Relaxed structures: Mg2SiO4

In Mg2SiO4, one Mg atom in 16 was replaced by In or Sb. All runs used one cell of 56 atoms, in which the atoms and the lattice relaxed.

Mg2SiO4 (Fd-3m), relaxed in r2SCAN+rVV10:
{"group": "Fd-3m", "origin": 2, "cell": {"a": 8.045}, "sites": [["Mg", "16c", 0, 0, 0], ["O", "32e", 0.0057, 0.0057, 0.7443], ["Si", "8b", 0.125, 0.125, 0.625]]}

In substituting for Mg in Mg2SiO4 (Fd-3m), 1 in 16, spin-polarized, relaxed in r2SCAN:
{"group": "R-3m", "cell": {"a": 11.529, "c": 14.002}, "sites": [["In", "3a", 0, 0, 0], ["Mg", "9e", 0, 0.5, 0], ["Mg", "18g", 0, 0.2502, 0.5], ["Mg", "18h", 0.0838, 0.1675, 0.1685], ["O", "6c", 0, 0, 0.2568], ["O", "18h", 0.0004, 0.5002, 0.2566], ["O", "18h", 0.079, 0.158, 0.4153], ["O", "18h", 0.0942, 0.1885, 0.911], ["O", "36i", 0.0048, 0.2506, 0.7468], ["Si", "6c", 0, 0, 0.3763], ["Si", "18h", 0.0074, 0.5037, 0.3757]]}

In substituting for Mg in Mg2SiO4 (Fd-3m), 1 in 16, spin-polarized, relaxed in PBEsol:
{"group": "R-3m", "cell": {"a": 11.552, "c": 14.032}, "sites": [["In", "3a", 0, 0, 0], ["Mg", "9e", 0, 0.5, 0], ["Mg", "18g", 0, 0.2501, 0.5], ["Mg", "18h", 0.0837, 0.1675, 0.1685], ["O", "6c", 0, 0, 0.2565], ["O", "18h", 0.0003, 0.5001, 0.2563], ["O", "18h", 0.0792, 0.1584, 0.4154], ["O", "18h", 0.0936, 0.1871, 0.9113], ["O", "36i", 0.0047, 0.2507, 0.747], ["Si", "6c", 0, 0, 0.3763], ["Si", "18h", 0.0072, 0.5036, 0.3757]]}

In substituting for Mg in Mg2SiO4 (Fd-3m), 1 in 16, spin-polarized, relaxed in r2SCAN+rVV10:
{"group": "R-3m", "cell": {"a": 11.505, "c": 13.974}, "sites": [["In", "3a", 0, 0, 0], ["Mg", "9e", 0, 0.5, 0], ["Mg", "18g", 0, 0.2502, 0.5], ["Mg", "18h", 0.0838, 0.1675, 0.1684], ["O", "6c", 0, 0, 0.2566], ["O", "18h", 0.0003, 0.5001, 0.2564], ["O", "18h", 0.0791, 0.1582, 0.4153], ["O", "18h", 0.0942, 0.1883, 0.9109], ["O", "36i", 0.0046, 0.2506, 0.7469], ["Si", "6c", 0, 0, 0.3763], ["Si", "18h", 0.0074, 0.5037, 0.3757]]}

Sb substituting for Mg in Mg2SiO4 (Fd-3m), 1 in 16, spin-polarized, relaxed in r2SCAN:
{"group": "R-3m", "cell": {"a": 11.611, "c": 13.951}, "sites": [["Mg", "9e", 0, 0.5, 0], ["Mg", "18g", 0, 0.2502, 0.5], ["Mg", "18h", 0.0831, 0.1663, 0.1676], ["O", "6c", 0, 0, 0.2568], ["O", "18h", 0.0024, 0.5012, 0.2553], ["O", "18h", 0.0787, 0.1574, 0.4154], ["O", "18h", 0.0977, 0.1955, 0.9135], ["O", "36i", 0.0037, 0.2481, 0.7467], ["Sb", "3a", 0, 0, 0], ["Si", "6c", 0, 0, 0.3769], ["Si", "18h", 0.0127, 0.5064, 0.3747]]}

Sb substituting for Mg in Mg2SiO4 (Fd-3m), 1 in 16, spin-polarized, relaxed in PBEsol:
{"group": "R-3m", "cell": {"a": 11.631, "c": 13.983}, "sites": [["Mg", "9e", 0, 0.5, 0], ["Mg", "18g", 0, 0.2502, 0.5], ["Mg", "18h", 0.0831, 0.1662, 0.1676], ["O", "6c", 0, 0, 0.2567], ["O", "18h", 0.0023, 0.5012, 0.2551], ["O", "18h", 0.0789, 0.1578, 0.4155], ["O", "18h", 0.0973, 0.1947, 0.9133], ["O", "36i", 0.0034, 0.2482, 0.7468], ["Sb", "3a", 0, 0, 0], ["Si", "6c", 0, 0, 0.377], ["Si", "18h", 0.0127, 0.5064, 0.3747]]}

Sb substituting for Mg in Mg2SiO4 (Fd-3m), 1 in 16, spin-polarized, relaxed in r2SCAN+rVV10:
{"group": "R-3m", "cell": {"a": 11.587, "c": 13.921}, "sites": [["Mg", "9e", 0, 0.5, 0], ["Mg", "18g", 0, 0.2503, 0.5], ["Mg", "18h", 0.0831, 0.1662, 0.1675], ["O", "6c", 0, 0, 0.2567], ["O", "18h", 0.0023, 0.5011, 0.2552], ["O", "18h", 0.0788, 0.1576, 0.4154], ["O", "18h", 0.0977, 0.1954, 0.9132], ["O", "36i", 0.0035, 0.2481, 0.7467], ["Sb", "3a", 0, 0, 0], ["Si", "6c", 0, 0, 0.3769], ["Si", "18h", 0.0128, 0.5064, 0.3748]]}
